Trigonal Mg2SCl2 from first principles

The starting structure is a calculated one from the Alexandria database (agm005897474).

Method
We optimised the atoms and lattice with plane-wave r2SCAN+D3(BJ) in VASP, keeping the symmetry. For comparison we relaxed it with the hybrid HSE06+D3(BJ) (VASP).

Computing times, on virtual CPUs of a shared Intel Xeon server
Method | k-points | One run
r2SCAN+D3(BJ) (VASP) | 8×8×3 | 43 s on 1 CPU
r2SCAN+rVV10 (VASP) | 8×8×3 | 1.8 min on 1 CPU
CAM-B3LYP (VASP) | 5×5×2 | 1.8 min on 1 CPU
HSE06+D3(BJ) (VASP) | 4×4×2 | 1.7 min on 1 CPU
One run is the wall time to compute the 5-atom cell from scratch, at fixed geometry with those k-points, plus any analysis of its bands, orbitals and charges, which differs between methods. Semilocal runs correct the energies, forces and stresses of HSE06+D3(BJ) (VASP) for a coarse k-mesh, and a single run's time leaves them out.

The formation energy's elemental references include the S8 molecule. For the thermal conductivity, force constants were fitted to randomly displaced supercells, with k-meshes of their own, for the phonons' Boltzmann equation with three-phonon, four-phonon and isotope scattering. The crystal is perfect, ordered and at its 0 K volume, and conduction and scattering by electrons are left out. With r2SCAN or PBEsol, half of about 90 measured crystals came within a fifth and nine in ten within a factor of 2, not counting the softest and most anharmonic, for which no value is given. Heat that tunnels between modes is added, by Wigner's formula. Where no program gave Born charges under r2SCAN, PBEsol's were used, which in eleven tests changed a value by up to 4%. In about ten layered crystals, r2SCAN with dispersion was typically 40% too high along the layers, and 0.8 to 2.2 times the measured value across them. A learned potential lacks long-range dipole forces, and is typically 10 to 25% from DFT. HSE06+D3(BJ) (VASP): In tests on layered crystals, this functional made a layer's own lattice about 1% too small, and put the layers about 3% too close. The HSE06+D3(BJ) k-mesh is coarse, which can put its gap about 0.05 eV off.

Structure
The crystal is trigonal (P-3m1). Its primitive cell in POSCAR format:
Mg2SCl2
1.0
3.6291 0 0
-1.8146 3.1429 0
0 0 8.7627
Mg S Cl
2 1 2
Direct
0.3333 0.6667 0.1715
0.6667 0.3333 0.8285
0 0 0
0.3333 0.6667 0.6743
0.6667 0.3333 0.3257

Properties
Property | Method and value
Band gap (eV) | r2SCAN+D3(BJ) gives 4.71, HSE06+D3(BJ) gives 5.19
Formation energy (eV/atom) | r2SCAN+D3(BJ) gives −2.026, HSE06+D3(BJ) gives −1.959
Volume per atom (Å³) | r2SCAN+D3(BJ) gives 19.99, HSE06+D3(BJ) gives 19.47
Mean lattice thermal conductivity at 300 K (W/(m K)) | r2SCAN+D3(BJ) gives 6.51

In r2SCAN+D3(BJ) the gap is indirect; the valence edge is mainly S p; the conduction edge is mainly Mg s. CAM-B3LYP typically makes a semiconductor's gap 2.5 eV too wide. The hybrid CAM-B3LYP in the program VASP disagrees on the band gap, giving 8.11 eV.

Stability
At 0 K, r2SCAN+D3(BJ) finds no imaginary vibration at the zone centre.